Relaxed structures: Pb2ZrTiO6

In Pb2ZrTiO6, one O atom in 18 (next to 2 Zr) was replaced by N or F. All runs used one cell of 30 atoms, in which the atoms and the lattice relaxed.

Pb2ZrTiO6 (Pm), relaxed in PBE (VASP):
{"group": "Pm", "cell": {"a": 4.034, "b": 7.987, "c": 4.45, "beta": 90.02}, "sites": [["O", "1a", 0.0001, 0, 0.4922], ["O", "1a", 0.5001, 0, 0.9793], ["O", "1b", 0.0001, 0.5, 0.4794], ["O", "1b", 0.5001, 0.5, 0.0177], ["O", "2c", 0.5002, 0.2388, 0.485], ["Pb", "2c", 0.9997, 0.2417, 0.1394], ["Ti", "1a", 0.4997, 0, 0.5853], ["Zr", "1b", 0.5, 0.5, 0.5777]]}

N substituting for O (next to 2 Zr) in Pb2ZrTiO6 (Pm), 1 in 18, spin-polarized, relaxed in PBE (VASP):
30
Lattice="4.3636 0 4.2668 0 8.0183 0 -8.4493 0 4.0403" pbc="T T T"
Ti -2.356 0 1.73
Zr -2.202 4.009 1.867
O -2.01 1.885 2.045
O -4.227 4.009 2.036
O -2.01 6.134 2.045
O 0.259 0 2.052
N 0.078 4.009 2.133
Pb -0.206 1.949 3.625
Pb -0.206 6.069 3.625
Pb -4.514 1.905 3.669
Pb -4.514 6.114 3.669
O -6.208 4.009 3.989
O -1.877 4.009 4.024
O -6.107 0 4.1
O -2.016 0 4.088
O 2.383 4.009 4.134
O 2.366 0 4.198
Ti -6.365 0 5.916
Ti -2.138 0 5.895
Zr -6.215 4.009 6.005
Zr -2.03 4.009 6.047
O 0.196 0 6.188
O -6.027 1.901 6.183
O -4.054 4.009 6.226
O -6.027 6.117 6.183
O -3.949 0 6.253
O -1.861 1.903 6.258
O -1.861 6.115 6.258
Pb -4.339 1.895 7.885
Pb -4.339 6.123 7.885

F substituting for O (next to 2 Zr) in Pb2ZrTiO6 (Pm), 1 in 18, relaxed in PBE (VASP):
30
Lattice="4.3839 0 4.063 0 8.0958 0 -8.7668 0 4.0598" pbc="T T T"
F -0.228 4.054 1.839
Ti -2.015 0.006 1.884
O -0.231 0.006 1.886
O -2.44 1.952 1.869
O 1.933 1.972 1.877
Zr -2.373 4.054 1.877
O 1.933 6.137 1.877
O -2.44 6.157 1.869
O -6.776 0.006 3.92
O -2.357 0.006 3.935
O 1.968 0.006 3.898
Pb -8.311 1.906 3.903
Pb 0.424 1.868 3.873
O -6.895 4.054 3.949
O -2.377 4.054 3.933
O 1.859 4.054 3.868
Pb -8.311 6.203 3.903
Pb 0.424 6.241 3.873
Pb -3.926 1.882 3.973
Pb -3.926 6.227 3.973
Ti -6.396 0.006 5.937
O -4.621 0.006 5.932
Zr -6.359 4.054 5.941
O -4.421 4.054 5.924
Ti -1.954 0.006 5.964
O -0.18 0.006 5.973
O -2.414 1.951 5.977
Zr -2.091 4.054 5.969
O -0.083 4.054 6.018
O -2.414 6.158 5.977
